Relaxed structures: Hf3VS4Se4

The amount of P in Hf3VS4Se4 was varied, by putting it in place of one Se atom (site 3 of 4) in cells of 24 and 12 atoms. In each cell the atoms and the lattice relaxed.

Hf3VS4Se4 (Pm), spin-polarized, relaxed in BEEF-vdW (VASP):
{"group": "Pm", "cell": {"a": 6.392, "b": 3.629, "c": 12.612, "beta": 90.12}, "sites": [["Hf", "1a", 0.9871, 0, 0.9949], ["Hf", "1a", 0.994, 0, 0.5019], ["Hf", "1b", 0.995, 0.5, 0.2452], ["S", "1a", 0.7672, 0, 0.1663], ["S", "1b", 0.2184, 0.5, 0.0804], ["S", "1b", 0.7706, 0.5, 0.9105], ["S", "1b", 0.7747, 0.5, 0.4175], ["Se", "1a", 0.2394, 0, 0.828], ["Se", "1a", 0.2525, 0, 0.3342], ["Se", "1a", 0.7579, 0, 0.6765], ["Se", "1b", 0.2463, 0.5, 0.5934], ["V", "1b", 0.9966, 0.5, 0.7511]]}

P substituting for Se (site 3 of 4) in Hf3VS4Se4 (Pm), 12.5% P, spin-polarized, relaxed in r2SCAN+D3(BJ) (our DFT code):
24
Lattice="-5.8992 -3.6068 0.0107 5.8992 -3.6068 -0.0107 -0.0242 3.6068 12.483" pbc="T T T"
Hf -0.091 -3.607 0.025
Hf -0.009 0 0.131
S -1.446 -5.403 1.136
S -1.446 -1.81 1.136
Se 1.518 -3.607 2.144
Se -4.38 -3.607 2.21
V -0.07 -5.255 3.147
V -0.07 -1.958 3.147
P -1.436 -3.607 3.956
Se -1.459 0 3.992
Se -4.362 -1.804 5.084
Se 1.537 -1.803 5.074
Hf -0.053 -3.607 6.192
Hf -0.06 0 6.215
S -1.461 -1.81 7.246
S 4.438 -1.796 7.235
Se 1.554 -3.607 8.301
Se 1.545 0 8.319
Hf -0.073 -1.816 9.416
Hf -0.073 1.816 9.416
S -1.52 0 10.41
S 4.411 0 10.425
S 1.37 -1.791 11.478
S 1.37 1.791 11.478

P substituting for Se (site 3 of 4) in Hf3VS4Se4 (Pm), 12.5% P, spin-polarized, relaxed in rVV10 (our DFT code):
24
Lattice="-5.9251 -3.6459 0.0068 5.9251 -3.6459 -0.0068 -0.0158 3.6459 12.614" pbc="T T T"
Hf -0.09 -3.646 0.032
Hf -0.011 0 0.133
S -1.465 -5.461 1.152
S -1.465 -1.83 1.152
Se -4.372 -3.646 2.223
Se 1.557 -3.646 2.164
V -0.071 -5.295 3.179
V -0.071 -1.997 3.179
P -1.455 -3.646 4.007
Se -1.489 0 4.027
Se -4.355 -1.827 5.126
Se 1.57 -1.819 5.119
Hf -0.06 -3.646 6.261
Hf -0.068 0 6.271
S -1.479 -1.831 7.324
S 4.446 -1.815 7.317
Se 1.592 -3.646 8.385
Se 1.577 0 8.406
Hf -0.071 -1.834 9.519
Hf -0.071 1.834 9.519
S -1.536 0 10.523
S 4.42 0 10.538
S 1.397 -1.813 11.598
S 1.397 1.813 11.598

P substituting for Se (site 3 of 4) in Hf3VS4Se4 (Pm), 12.5% P, spin-polarized, relaxed in BEEF-vdW (VASP):
24
Lattice="-6.3143 -3.63 0.0032 6.3143 -3.63 -0.0032 -0.0098 3.63 12.5589" pbc="T T T"
Hf -0.093 -3.63 0.032
Hf -0.013 0 0.137
S -1.457 -5.436 1.139
S -1.457 -1.824 1.139
Se -4.766 -3.63 2.198
Se 1.543 -3.63 2.159
V -0.081 -5.285 3.174
V -0.081 -1.975 3.174
P -1.433 -3.63 3.997
Se -1.484 0 4.014
Se -4.752 -1.818 5.101
Se 1.562 -1.812 5.098
Hf -0.047 -3.63 6.247
Hf -0.066 0 6.251
S -1.467 -1.824 7.293
S 4.847 -1.806 7.29
Se 1.6 -3.63 8.348
Se 1.58 0 8.361
Hf -0.064 -1.827 9.477
Hf -0.064 1.827 9.477
S -1.517 0 10.469
S 4.828 0 10.485
S 1.387 -1.804 11.544
S 1.387 1.804 11.544

P substituting for Se (site 3 of 4) in Hf3VS4Se4 (Pm), 25% P, spin-polarized, relaxed in r2SCAN+D3(BJ) (our DFT code):
12
Lattice="0 -3.5772 0 -5.8698 0 0.0392 0.0867 0 -12.4505" pbc="T T T"
Hf 0.065 0 -12.366
S -1.361 -1.789 -11.311
Se -4.269 0 -10.217
V -0.061 -1.789 -9.295
P -1.346 0 -8.497
Se -4.267 -1.789 -7.359
Hf -0.02 0 -6.292
S -1.424 -1.789 -5.229
Se -4.276 0 -4.13
Hf -0.039 -1.789 -3.073
S -1.465 0 -2.042
S -4.452 -1.789 -0.96

P substituting for Se (site 3 of 4) in Hf3VS4Se4 (Pm), 25% P, spin-polarized, relaxed in rVV10 (our DFT code):
12
Lattice="0 -3.6329 0 -5.8997 0 0.0396 0.0873 0 -12.569" pbc="T T T"
Hf 0.084 0 -12.468
S -1.361 -1.816 -11.421
Se -4.257 0 -10.321
V -0.069 -1.816 -9.361
P -1.361 0 -8.594
Se -4.282 -1.816 -7.434
Hf -0.048 0 -6.345
S -1.457 -1.816 -5.282
Se -4.288 0 -4.182
Hf -0.049 -1.816 -3.089
S -1.485 0 -2.061
S -4.459 -1.816 -0.982

P substituting for Se (site 3 of 4) in Hf3VS4Se4 (Pm), 25% P, spin-polarized, relaxed in BEEF-vdW (VASP):
12
Lattice="0 -3.616 0 -6.2813 0 0.0356 0.0848 0 -12.5164" pbc="T T T"
Hf -6.196 0 -12.38
S -1.352 -1.808 -11.379
Se -4.649 0 -10.284
V -0.084 -1.808 -9.323
P -1.345 0 -8.548
Se -4.679 -1.808 -7.407
Hf -0.044 0 -6.306
S -1.455 -1.808 -5.259
Se -4.67 0 -4.168
Hf -0.053 -1.808 -3.078
S -1.474 0 -2.059
S -4.854 -1.808 -0.987
